Relaxed structures: ScInGa2N4

One point defect at a time was put into ScInGa2N4: Sc vacancy; Ga-on-In antisite. The perfect cell has 32 atoms. Its lattice was held, and the atoms relaxed.

ScInGa2N4 (R-3m), relaxed in r2SCAN (VASP):
{"group": "R-3m", "cell": {"a": 3.13, "c": 30.357}, "sites": [["Ga", "6c", 0, 0, 0.2481], ["In", "3a", 0, 0, 0], ["N", "6c", 0, 0, 0.1241], ["N", "6c", 0, 0, 0.3799], ["Sc", "3b", 0, 0, 0.5]]}

A neutral Sc vacancy in ScInGa2N4 (R-3m), 32-atom cell, spin-polarized, relaxed in r2SCAN (VASP):
{"group": "R-3m", "cell": {"a": 6.26, "c": 30.357}, "sites": [["Ga", "6c", 0, 0, 0.2486], ["Ga", "18h", 0.0116, 0.5058, 0.2449], ["In", "3a", 0, 0, 0], ["In", "9e", 0, 0.5, 0], ["N", "6c", 0, 0, 0.1248], ["N", "6c", 0, 0, 0.3797], ["N", "18h", 0.0014, 0.5007, 0.6209], ["N", "18h", 0.0112, 0.5056, 0.8785], ["Sc", "9d", 0, 0.5, 0.5]]}

A neutral Sc vacancy in ScInGa2N4 (R-3m), 32-atom cell, spin-polarized, relaxed in PBEsol (VASP) (doubtful):
{"group": "R-3m", "cell": {"a": 6.245, "c": 30.24}, "sites": [["Ga", "6c", 0, 0, 0.2523], ["Ga", "18h", 0.0119, 0.5059, 0.7441], ["In", "3b", 0, 0, 0.5], ["In", "9d", 0, 0.5, 0.5], ["N", "6c", 0, 0, 0.1201], ["N", "6c", 0, 0, 0.3749], ["N", "18h", 0.0022, 0.5011, 0.1208], ["N", "18h", 0.012, 0.506, 0.3782], ["Sc", "9e", 0, 0.5, 0]]}

A neutral Ga-on-In antisite in ScInGa2N4 (R-3m), 32-atom cell, relaxed in r2SCAN (VASP):
32
Lattice="-3.1302 -5.4216 0 -6.2604 0 0 3.1302 1.8072 -10.1192" pbc="T T T"
In 1.515 -0.962 -10.108
In -1.571 -0.924 -10.103
Ga 3.006 1.621 -10.108
In -0.04 1.806 -10.113
N -1.799 1.065 -8.877
N -3.16 -1.78 -8.681
N 1.558 0.951 -8.738
N -0.04 -1.674 -8.636
Ga -4.738 -2.731 -7.571
Ga -1.57 -2.696 -7.556
Ga -3.118 0.02 -7.548
Ga 0.097 -0.038 -7.454
N -3.155 -3.646 -6.388
N -6.274 -3.607 -6.349
N -4.692 -0.901 -6.307
N -1.588 -0.886 -6.341
Sc -0.02 -1.8 -5.051
Sc -1.574 -4.517 -5.046
Sc -3.146 -1.806 -5.049
Sc -1.584 0.9 -5.049
N -1.589 -2.692 -3.791
N -3.128 0.004 -3.756
N -4.735 -2.734 -3.709
N -0.012 0.006 -3.748
Ga -6.366 -3.535 -2.643
Ga -3.152 -3.647 -2.526
Ga -4.704 -0.886 -2.541
Ga -1.579 -0.869 -2.549
N -7.715 -4.472 -1.462
N -6.241 -1.776 -1.359
N -3.117 -1.805 -1.417
N -4.463 -4.625 -1.22

A neutral Ga-on-In antisite in ScInGa2N4 (R-3m), 32-atom cell, relaxed in PBEsol (VASP):
32
Lattice="-3.1225 -5.4083 0 -6.245 0 0 3.1225 1.8028 -10.08" pbc="T T T"
In 1.511 -0.961 -10.069
In -1.569 -0.923 -10.065
Ga 3.001 1.62 -10.069
In -0.039 1.8 -10.073
N -1.796 1.069 -8.837
N 1.552 0.954 -8.699
N -3.154 -1.771 -8.636
N -0.044 -1.661 -8.595
Ga -4.723 -2.722 -7.531
Ga -1.564 -2.689 -7.519
Ga -3.109 0.018 -7.509
Ga 0.094 -0.03 -7.42
N -3.149 -3.64 -6.353
N -6.26 -3.603 -6.314
N -4.682 -0.902 -6.271
N -1.585 -0.888 -6.304
Sc -3.141 -1.807 -5.029
Sc -0.023 -1.799 -5.033
Sc -1.582 0.893 -5.029
Sc 1.551 0.898 -5.025
N -1.588 -2.689 -3.787
N -3.123 0 -3.755
N -4.725 -2.73 -3.705
N -0.014 0.002 -3.744
Ga -6.343 -3.525 -2.638
Ga -3.143 -3.634 -2.527
Ga -4.694 -0.881 -2.539
Ga -1.577 -0.867 -2.549
N -7.687 -4.46 -1.463
N -6.22 -1.77 -1.359
N -3.104 -1.8 -1.422
N -4.445 -4.612 -1.221
